Relaxed structures: GeSi7

In GeSi7, one Si atom in 28 (site 4 of 5) was replaced by Al or Ga. All runs used one cell of 32 atoms, in which the atoms and the lattice relaxed.

GeSi7 (Pmma), relaxed in r2SCAN (VASP):
{"group": "Pmma", "cell": {"a": 3.867, "b": 7.737, "c": 10.915}, "sites": [["Ge", "2e", 0.25, 0, 0.0665], ["Si", "2e", 0.25, 0, 0.5624], ["Si", "2f", 0.25, 0.5, 0.0625], ["Si", "2f", 0.25, 0.5, 0.5615], ["Si", "4k", 0.25, 0.2514, 0.686], ["Si", "4k", 0.25, 0.2543, 0.1903]]}

GeSi7 (Pmma), relaxed in PBEsol (GPAW):
{"group": "Pmma", "cell": {"a": 3.87, "b": 7.744, "c": 10.915}, "sites": [["Ge", "2e", 0.25, 0, 0.0667], ["Si", "2e", 0.25, 0, 0.5624], ["Si", "2f", 0.25, 0.5, 0.0625], ["Si", "2f", 0.25, 0.5, 0.5614], ["Si", "4k", 0.25, 0.2515, 0.6858], ["Si", "4k", 0.25, 0.2547, 0.1906]]}

Al substituting for Si (site 4 of 5) in GeSi7 (Pmma), 1 in 28, relaxed in r2SCAN (VASP):
32
Lattice="7.7556 0 0 0 -7.7025 0 -3.8778 0 -11.0276" pbc="T T T"
Al -0.969 -3.851 -10.381
Si 2.908 -3.851 -10.363
Ge -0.969 0 -10.304
Ge 2.908 0 -10.293
Si 2.908 -5.735 -8.939
Si 2.908 -1.967 -8.939
Si -0.969 -5.775 -8.847
Si -0.969 -1.928 -8.847
Si 0.989 -5.781 -7.551
Si 4.828 -5.781 -7.551
Si 0.989 -1.921 -7.551
Si 4.828 -1.921 -7.551
Si 0.977 -3.851 -6.187
Si 4.839 -3.851 -6.187
Si 1.005 0 -6.176
Si 4.811 0 -6.176
Si -0.969 0 -4.875
Si -0.969 -3.851 -4.846
Si 2.908 -3.851 -4.822
Si 2.908 0 -4.779
Si -0.969 -5.79 -3.5
Si -0.969 -1.912 -3.5
Si 2.908 -5.76 -3.436
Si 2.908 -1.943 -3.436
Si 0.944 -5.743 -2.117
Si 4.873 -5.743 -2.117
Si 0.944 -1.959 -2.117
Si 4.873 -1.959 -2.117
Si 0.919 -3.851 -0.733
Si 4.897 -3.851 -0.733
Ge 0.963 0 -0.736
Ge 4.854 0 -0.736

Al substituting for Si (site 4 of 5) in GeSi7 (Pmma), 1 in 28, relaxed in PBEsol (GPAW):
32
Lattice="7.7614 0 0 0 -7.7041 0 -3.8807 0 -11.031" pbc="T T T"
Al -0.97 -3.852 -10.385
Si 2.911 -3.852 -10.367
Ge -0.97 0 -10.303
Ge 2.911 0 -10.295
Si 2.911 -5.732 -8.94
Si 2.911 -1.972 -8.94
Si -0.97 -5.771 -8.846
Si -0.97 -1.933 -8.846
Si 0.991 -5.782 -7.552
Si 4.83 -5.782 -7.552
Si 0.991 -1.922 -7.552
Si 4.83 -1.922 -7.552
Si 0.978 -3.852 -6.187
Si 4.843 -3.852 -6.187
Si 1.011 0 -6.177
Si 4.81 0 -6.177
Si -0.97 0 -4.885
Si -0.97 -3.852 -4.849
Si 2.911 -3.852 -4.825
Si 2.911 0 -4.774
Si -0.97 -5.794 -3.506
Si -0.97 -1.91 -3.506
Si 2.911 -5.758 -3.435
Si 2.911 -1.946 -3.435
Si 0.942 -5.742 -2.121
Si 4.879 -5.742 -2.121
Si 0.942 -1.962 -2.121
Si 4.879 -1.962 -2.121
Si 0.919 -3.852 -0.733
Si 4.902 -3.852 -0.733
Ge 0.965 0 -0.736
Ge 4.856 0 -0.736

Ga substituting for Si (site 4 of 5) in GeSi7 (Pmma), 1 in 28, relaxed in r2SCAN (VASP):
32
Lattice="7.7455 0 0 0 -7.6957 0 -3.8728 0 -11.0097" pbc="T T T"
Ga -0.968 -3.848 -10.364
Si 2.905 -3.848 -10.345
Ge -0.968 0 -10.285
Ge 2.905 0 -10.275
Si -0.968 -5.746 -8.859
Si 2.905 -5.73 -8.923
Si 2.905 -1.966 -8.923
Si -0.968 -1.95 -8.859
Si 0.98 -5.773 -7.546
Si 4.829 -5.773 -7.546
Si 0.98 -1.923 -7.546
Si 4.829 -1.923 -7.546
Si 0.974 -3.848 -6.179
Si 4.835 -3.848 -6.179
Si 0.995 0 -6.173
Si 4.814 0 -6.173
Si -0.968 0 -4.855
Si -0.968 -3.848 -4.837
Si 2.905 -3.848 -4.817
Si 2.905 0 -4.782
Si -0.968 -5.778 -3.484
Si -0.968 -1.917 -3.484
Si 2.905 -5.756 -3.434
Si 2.905 -1.94 -3.434
Si 0.948 -5.733 -2.107
Si 4.861 -5.733 -2.107
Si 0.948 -1.962 -2.107
Si 4.861 -1.962 -2.107
Si 0.942 -3.848 -0.708
Si 4.867 -3.848 -0.708
Ge 0.964 0 -0.733
Ge 4.845 0 -0.733

Ga substituting for Si (site 4 of 5) in GeSi7 (Pmma), 1 in 28, relaxed in PBEsol (GPAW):
32
Lattice="7.7541 0 0 0 -7.6996 0 -3.8771 0 -11.0178" pbc="T T T"
Ga -0.969 -3.85 -10.374
Si 2.908 -3.85 -10.354
Ge -0.969 0 -10.289
Ge 2.908 0 -10.282
Si -0.969 -5.752 -8.854
Si 2.908 -5.729 -8.928
Si 2.908 -1.971 -8.928
Si -0.969 -1.947 -8.854
Si 0.985 -5.776 -7.548
Si 4.831 -5.776 -7.548
Si 0.985 -1.923 -7.548
Si 4.831 -1.923 -7.548
Si 0.976 -3.85 -6.182
Si 4.84 -3.85 -6.182
Si 1.003 0 -6.174
Si 4.812 0 -6.174
Si -0.969 0 -4.87
Si -0.969 -3.85 -4.843
Si 2.908 -3.85 -4.821
Si 2.908 0 -4.776
Si -0.969 -5.785 -3.494
Si -0.969 -1.914 -3.494
Si 2.908 -5.756 -3.433
Si 2.908 -1.944 -3.433
Si 0.945 -5.735 -2.114
Si 4.87 -5.735 -2.114
Si 0.945 -1.964 -2.114
Si 4.87 -1.964 -2.114
Si 0.933 -3.85 -0.716
Si 4.882 -3.85 -0.716
Ge 0.965 0 -0.734
Ge 4.851 0 -0.734
